Relaxed structures: In7GaP3As5

One point defect at a time was put into In7GaP3As5: P vacancy (site 1 of 3); Ga-on-As antisite (site 4 of 5); As-on-In antisite (site 6 of 7). The perfect cell has 32 atoms. Its lattice was held, and the atoms relaxed.

In7GaP3As5 (P1), relaxed in r2SCAN:
32
Lattice="-7.0062 2.1126 -0.0006 0 8.4506 0 -4.4597 -2.1126 -14.4251" pbc="T T T"
P -4.483 2.112 -14.386
P -4.483 6.338 -14.386
In -8.956 0 -13.965
In -8.956 4.226 -13.965
P -8.305 2.113 -12.664
P -8.305 6.338 -12.664
In -5.786 2.114 -12.174
In -5.786 6.339 -12.174
As -5.124 0.001 -10.744
As -5.124 4.226 -10.744
In -9.499 2.113 -10.408
In -9.499 6.339 -10.408
As -8.773 4.226 -9.027
As -8.773 8.451 -9.027
Ga -6.351 0 -8.607
Ga -6.351 4.225 -8.607
As -5.775 2.112 -7.379
As -5.775 6.337 -7.379
In -3.196 2.112 -6.808
In -3.196 6.338 -6.808
As -2.57 -0.001 -5.39
As -2.57 4.225 -5.39
In -6.977 2.112 -5.015
In -6.977 6.338 -5.015
As -6.368 4.225 -3.574
As -6.368 8.45 -3.574
In -3.792 4.225 -3.063
In -3.792 8.451 -3.063
P -3.188 2.112 -1.741
P -3.188 6.338 -1.741
In -0.672 2.113 -1.277
In -0.672 6.338 -1.277

In7GaP3As5 (P1), relaxed in PBEsol:
32
Lattice="-6.9799 2.1049 0.0005 0 8.4195 0 -4.4407 -2.1049 -14.371" pbc="T T T"
P -4.463 2.104 -14.333
P -4.463 6.314 -14.333
In -8.922 0 -13.913
In -8.922 4.21 -13.913
P -8.272 2.105 -12.62
P -8.272 6.315 -12.62
In -5.764 2.107 -12.134
In -5.764 6.316 -12.134
As -5.104 0.001 -10.708
As -5.104 4.211 -10.708
In -9.463 2.106 -10.375
In -9.463 6.316 -10.375
As -8.742 4.21 -8.993
As -8.742 8.42 -8.993
Ga -6.325 -0.001 -8.574
Ga -6.325 4.209 -8.574
As -5.753 2.104 -7.35
As -5.753 6.314 -7.35
In -3.183 2.104 -6.782
In -3.183 6.314 -6.782
As -2.558 -0.001 -5.366
As -2.558 4.209 -5.366
In -6.947 2.104 -4.994
In -6.947 6.314 -4.994
As -6.343 4.209 -3.556
As -6.343 8.419 -3.556
In -3.776 4.21 -3.046
In -3.776 8.419 -3.046
P -3.175 2.104 -1.73
P -3.175 6.314 -1.73
In -0.671 2.105 -1.269
In -0.671 6.315 -1.269

In7GaP3As5 (P1), relaxed in r2SCAN+D3(BJ)+SOC:
32
Lattice="-6.9715 2.1019 -0.0006 0 8.4077 0 -4.4377 -2.1019 -14.3537" pbc="T T T"
P -4.461 2.102 -14.315
P -4.461 6.306 -14.315
In -8.912 0 -13.896
In -8.912 4.204 -13.896
P -8.264 2.102 -12.602
P -8.264 6.306 -12.602
In -5.757 2.103 -12.113
In -5.757 6.307 -12.113
As -5.099 0.001 -10.69
As -5.099 4.205 -10.69
In -9.454 2.102 -10.357
In -9.454 6.306 -10.357
As -8.729 4.204 -8.983
As -8.729 8.408 -8.983
Ga -6.319 0 -8.563
Ga -6.319 4.204 -8.563
As -5.747 2.102 -7.344
As -5.747 6.305 -7.344
In -3.181 2.102 -6.776
In -3.181 6.305 -6.776
As -2.558 -0.001 -5.363
As -2.558 4.203 -5.363
In -6.942 2.102 -4.992
In -6.942 6.306 -4.992
As -6.337 4.203 -3.557
As -6.337 8.407 -3.557
In -3.773 4.204 -3.048
In -3.773 8.408 -3.048
P -3.172 2.102 -1.732
P -3.172 6.305 -1.732
In -0.669 2.102 -1.271
In -0.669 6.306 -1.271

A neutral P vacancy (site 1 of 3) in In7GaP3As5 (P1), 32-atom cell, relaxed in r2SCAN:
31
Lattice="-7.0062 2.1126 -0.0006 0 8.4506 0 -4.4597 -2.1126 -14.4251" pbc="T T T"
P -4.54 2.108 -14.357
In -9.023 4.24 -14.014
In -8.598 0.017 -13.898
In -5.594 6.311 -12.752
P -8.261 6.302 -12.681
P -8.302 2.17 -12.637
In -5.734 2.115 -12.09
As -5.17 -0.141 -10.859
As -5.126 4.352 -10.853
In -9.571 2.102 -10.41
In -9.508 6.35 -10.422
As -8.788 4.225 -9.059
As -8.785 8.453 -9.033
Ga -6.352 -0.052 -8.65
Ga -6.348 4.271 -8.66
As -5.783 2.111 -7.442
As -5.815 6.334 -7.316
In -3.208 2.112 -6.828
In -3.216 6.34 -6.811
As -2.585 0.006 -5.392
As -2.596 4.221 -5.385
In -6.974 2.116 -5.024
In -7.017 6.336 -4.884
As -6.418 4.175 -3.446
As -6.453 8.503 -3.444
In -3.809 4.248 -3.059
In -3.856 8.434 -3.077
P -3.17 2.102 -1.783
P -3.193 6.356 -1.736
In -0.655 1.948 -1.034
In -0.705 6.483 -1.024

A neutral P vacancy (site 1 of 3) in In7GaP3As5 (P1), 32-atom cell, relaxed in PBEsol:
31
Lattice="-6.9799 2.1049 0.0005 0 8.4195 0 -4.4407 -2.1049 -14.371" pbc="T T T"
P -4.523 2.101 -14.308
In -8.989 4.22 -13.961
In -8.604 0.009 -13.855
In -5.568 6.309 -12.731
P -8.271 2.158 -12.596
P -8.221 6.273 -12.636
In -5.713 2.108 -12.051
As -5.155 -0.146 -10.824
As -5.11 4.355 -10.835
In -9.537 2.095 -10.38
In -9.475 6.327 -10.393
As -8.758 4.21 -9.03
As -8.755 8.422 -9.002
Ga -6.327 -0.054 -8.612
Ga -6.32 4.262 -8.636
As -5.757 2.108 -7.42
As -5.795 6.308 -7.275
In -3.191 2.101 -6.802
In -3.201 6.316 -6.785
As -2.566 0.004 -5.368
As -2.585 4.203 -5.36
In -6.935 2.109 -5.005
In -6.989 6.304 -4.846
As -6.395 4.149 -3.408
As -6.427 8.472 -3.425
In -3.837 8.398 -3.061
In -3.788 4.235 -3.035
P -3.155 2.089 -1.776
P -3.165 6.334 -1.721
In -0.663 1.927 -1.004
In -0.684 6.481 -1.008

A neutral Ga-on-As antisite (site 4 of 5) in In7GaP3As5 (P1), 32-atom cell, relaxed in r2SCAN:
32
Lattice="-7.0062 2.1126 -0.0006 0 8.4506 0 -4.4597 -2.1126 -14.4251" pbc="T T T"
P -4.497 6.329 -14.396
In -8.976 0.006 -13.955
In -8.966 4.212 -13.985
P -8.289 2.12 -12.668
P -8.334 6.326 -12.678
In -5.744 2.043 -12.204
In -5.819 6.376 -12.189
As -5.129 4.222 -10.754
Ga -5.108 -0.011 -10.659
In -9.492 2.142 -10.418
In -9.501 6.362 -10.402
As -8.75 4.248 -9.028
As -8.761 8.48 -9.028
Ga -6.322 -0.037 -8.563
Ga -6.333 4.224 -8.597
As -5.775 2.114 -7.37
As -5.781 6.313 -7.331
In -3.191 2.116 -6.824
In -3.188 6.331 -6.812
As -2.573 0.003 -5.402
As -2.569 4.221 -5.388
In -6.985 2.126 -5.018
In -6.985 6.316 -4.979
As -6.37 4.211 -3.553
As -6.365 8.459 -3.603
In -3.794 4.22 -3.061
In -3.796 8.46 -3.073
P -3.192 6.345 -1.76
P -3.199 2.111 -1.736
In -0.686 2.11 -1.267
In -0.68 6.351 -1.314
P -0.025 4.247 -0.008

A neutral Ga-on-As antisite (site 4 of 5) in In7GaP3As5 (P1), 32-atom cell, relaxed in PBEsol:
32
Lattice="-6.9799 2.1049 0.0005 0 8.4195 0 -4.4407 -2.1049 -14.371" pbc="T T T"
P -4.478 6.305 -14.339
In -8.941 0.007 -13.9
In -8.932 4.196 -13.932
P -8.253 2.112 -12.623
P -8.301 6.302 -12.632
In -5.721 2.03 -12.159
In -5.798 6.357 -12.145
As -5.111 4.206 -10.724
Ga -5.086 -0.015 -10.622
In -9.456 2.135 -10.386
In -9.469 6.341 -10.367
As -8.72 4.233 -8.997
As -8.729 8.452 -8.997
Ga -6.306 4.209 -8.568
Ga -6.298 -0.037 -8.53
As -5.754 2.105 -7.345
As -5.759 6.29 -7.303
In -3.179 2.108 -6.8
In -3.175 6.306 -6.787
As -2.562 0.002 -5.38
As -2.557 4.204 -5.366
In -6.956 2.12 -4.999
In -6.953 6.292 -4.956
As -6.34 8.429 -3.586
As -6.344 4.194 -3.532
In -3.779 8.429 -3.056
In -3.775 4.204 -3.043
P -3.185 2.103 -1.724
P -3.179 6.322 -1.749
In -0.683 2.102 -1.256
In -0.677 6.329 -1.305
P -0.024 4.232 -0.007

A neutral As-on-In antisite (site 6 of 7) in In7GaP3As5 (P1), 32-atom cell, relaxed in r2SCAN:
32
Lattice="-7.0062 2.1126 -0.0006 0 8.4506 0 -4.4597 -2.1126 -14.4251" pbc="T T T"
P -4.484 2.104 -14.387
P -4.49 6.339 -14.386
In -8.963 -0.002 -13.968
In -8.955 4.219 -13.968
P -8.304 2.108 -12.664
P -8.306 6.336 -12.671
In -5.787 2.112 -12.175
In -5.79 6.339 -12.171
As -5.123 0.001 -10.743
As -5.124 4.225 -10.745
In -9.498 2.112 -10.408
In -9.498 6.337 -10.414
As -8.774 4.225 -9.028
As -8.771 8.45 -9.029
Ga -6.351 0.002 -8.61
Ga -6.353 4.224 -8.609
As -5.779 2.113 -7.377
As -5.773 6.339 -7.384
In -3.198 2.123 -6.808
In -3.196 6.337 -6.812
As -2.586 0.003 -5.377
As -2.559 4.233 -5.386
In -6.978 2.123 -5.011
In -6.961 6.343 -5.018
As -6.373 4.232 -3.57
As -6.332 8.46 -3.566
In -3.796 4.224 -3.069
As -3.782 8.446 -3.047
P -3.207 2.107 -1.752
P -3.185 6.324 -1.743
In -0.69 2.108 -1.281
In -0.669 6.335 -1.27

A neutral As-on-In antisite (site 6 of 7) in In7GaP3As5 (P1), 32-atom cell, relaxed in PBEsol:
32
Lattice="-6.9799 2.1049 0.0005 0 8.4195 0 -4.4407 -2.1049 -14.371" pbc="T T T"
P -4.477 2.098 -14.342
P -4.478 6.318 -14.333
In -8.936 -0.002 -13.915
In -8.931 4.211 -13.923
P -8.277 2.105 -12.63
P -8.279 6.313 -12.625
In -5.77 2.106 -12.136
In -5.772 6.315 -12.127
As -5.105 0.003 -10.711
As -5.105 4.209 -10.709
In -9.463 2.106 -10.379
In -9.463 6.312 -10.372
As -8.743 4.205 -8.988
As -8.739 8.423 -8.997
Ga -6.323 0.002 -8.577
Ga -6.324 4.206 -8.574
As -5.747 6.315 -7.359
As -5.753 2.103 -7.346
In -3.18 2.108 -6.769
In -3.182 6.312 -6.785
As -2.536 4.219 -5.361
As -2.565 -0.007 -5.334
In -6.93 2.108 -4.984
In -6.918 6.317 -4.999
As -6.35 4.215 -3.549
As -6.288 8.421 -3.539
In -3.781 4.211 -3.06
As -3.757 8.418 -3.027
P -3.204 2.1 -1.748
P -3.181 6.316 -1.749
In -0.694 2.099 -1.274
In -0.67 6.317 -1.264

A neutral As-on-In antisite (site 6 of 7) in In7GaP3As5 (P1), 32-atom cell, relaxed in r2SCAN+D3(BJ)+SOC:
32
Lattice="-6.9715 2.1019 -0.0006 0 8.4077 0 -4.4377 -2.1019 -14.3537" pbc="T T T"
P -4.461 2.092 -14.317
P -4.469 6.307 -14.316
In -8.92 -0.002 -13.899
In -8.911 4.196 -13.899
P -8.263 2.096 -12.601
P -8.266 6.304 -12.61
In -5.758 2.101 -12.116
In -5.762 6.307 -12.112
As -5.097 0 -10.69
As -5.099 4.204 -10.692
In -9.452 2.101 -10.356
In -9.453 6.305 -10.363
As -8.73 4.205 -8.983
As -8.727 8.406 -8.984
Ga -6.318 0.001 -8.566
Ga -6.321 4.204 -8.566
As -5.751 2.103 -7.342
As -5.743 6.307 -7.348
In -3.183 2.114 -6.774
In -3.18 6.306 -6.777
As -2.546 4.213 -5.358
As -2.575 0.005 -5.349
In -6.945 2.113 -4.989
In -6.924 6.313 -4.994
As -6.342 4.211 -3.552
As -6.3 8.419 -3.548
In -3.777 4.202 -3.053
As -3.762 8.402 -3.03
P -3.192 2.096 -1.744
P -3.169 6.29 -1.733
In -0.688 2.097 -1.275
In -0.665 6.301 -1.265
